Relaxed structures: GaN

In GaN, one N atom in 16 was replaced by C, O or Si. All runs used one cell of 32 atoms, in which the atoms and the lattice relaxed.

C substituting for N in GaN (F-43m), 1 in 16, spin-polarized, relaxed in PBE (Quantum ESPRESSO):
{"group": "I-43m", "cell": {"a": 9.118}, "sites": [["C", "2a", 0, 0, 0], ["Ga", "8c", 0.1248, 0.1248, 0.8752], ["Ga", "24g", 0.1244, 0.1244, 0.3744], ["N", "6b", 0, 0, 0.5], ["N", "24g", 0.0002, 0.2513, 0.7487]]}

O substituting for N in GaN (F-43m), 1 in 16, spin-polarized, relaxed in PBE (Quantum ESPRESSO):
{"group": "I-43m", "cell": {"a": 9.14}, "sites": [["Ga", "8c", 0.1298, 0.1298, 0.8702], ["Ga", "24g", 0.1244, 0.1244, 0.3753], ["N", "6b", 0, 0, 0.5], ["N", "24g", 0.0004, 0.2499, 0.2499], ["O", "2a", 0, 0, 0]]}

Si substituting for N in GaN (F-43m), 1 in 16, spin-polarized, relaxed in PBE (Quantum ESPRESSO):
{"group": "I-43m", "cell": {"a": 9.243}, "sites": [["Ga", "8c", 0.1416, 0.1416, 0.8584], ["Ga", "24g", 0.1217, 0.1217, 0.3742], ["N", "6b", 0, 0, 0.5], ["N", "24g", 0.0004, 0.2561, 0.7439], ["Si", "2a", 0, 0, 0]]}
